WTiO4 (P21)

The starting structure is that of TiO2 (P2_1/c), with 1/2 of the Ti replaced by W in one ordered arrangement.

We optimised the atoms and lattice with plane-wave r2SCAN in our DFT code, keeping the symmetry. We then ran the hybrid HSE06 (our DFT code) and the hybrid HISS+SOC (our DFT code) on the result. For comparison we relaxed it with PBEsol (our DFT code).

Computing times, on virtual CPUs of a shared AMD EPYC server
Method | k-points | One run
r2SCAN (our DFT code) | 6×6×6 | 84 s on 1 CPU
r2SCAN (VASP) | 6×6×6 | not given
PBEsol (our DFT code) | 6×6×6 | 50 s on 1 CPU
r2SCAN-L (VASP) | 6×6×6 | not given
r2SCAN+rVV10 (our DFT code) | 6×6×6 | 52 s on 1 CPU
HSE06 (our DFT code) | 6×6×6 | 86 s on 4 CPUs
HISS+SOC (our DFT code) | 6×6×6 | 6.6 min on 12 CPUs
PBEsol+DMFT (w2dynamics) | 8×8×8 | not given
One run is the wall time to compute the 12-atom cell from scratch, at fixed geometry with those k-points, plus any analysis of its bands, orbitals and charges, which differs between methods. DMFT's k-points and times are for primitive cells, which can have fewer atoms, and one run covers its bands and all the iterations of its loop.

HISS is a doubly range-separated hybrid on PBE, with exact exchange only at middle range. The density of states is a broadened average over interpolated bands, and can be 20% or more from the value at the Fermi level itself.

{"space_group": "P21 (No. 4)", "abc_angstrom": [4.876, 4.764, 5.254], "angles": [90, 102.92, 90], "sites": [["O", "2a", 0.5695, 0.2461, 0.2749], ["O", "2a", 0.4195, 0.7434, 0.2297], ["O", "2a", 0.0565, 0.3159, 0.1167], ["O", "2a", 0.0686, 0.1896, 0.6172], ["Ti", "2a", 0.2719, 0.4484, 0.4504], ["W", "2a", 0.6997, 0.5566, 0.0443]]}

Property | Method and value
Band gap (eV) | r2SCAN gives 0.07, HSE06 gives 0.47, PBEsol gives 0.00, HISS+SOC gives 0.48
Formation energy (eV/atom) | r2SCAN gives −2.563, PBEsol gives −2.449
Volume per atom (Å³) | r2SCAN gives 9.91, PBEsol gives 9.82
Bulk modulus (GPa) | PBEsol gives 252
Density of states within 0.4 eV of E_F (states/eV per atom) | PBEsol gives 0.39
Shear modulus (GPa) | PBEsol gives 109
Debye temperature from elasticity (K) | PBEsol gives 563
Highest phonon at Γ (cm⁻¹) | PBEsol gives 714

The machine-learned potential MACE-MPA-0 disagrees on the shear modulus, giving 60 GPa. Dynamical mean-field theory (PBEsol+DMFT in w2dynamics; U = 4.6 eV and J = 0.57 eV on Ti d; a static U of 8 eV on O p) describes the paramagnet at 600 K. Such results depend on U and J, and a gap is typically 0.6 eV off. The paramagnet is an insulator, whose states are 10% Ti d just below the gap and 67% just above. It has a gap of about 0.4 eV and no large unscreened d moment.

At 0 K, PBEsol finds no imaginary vibration at the zone centre.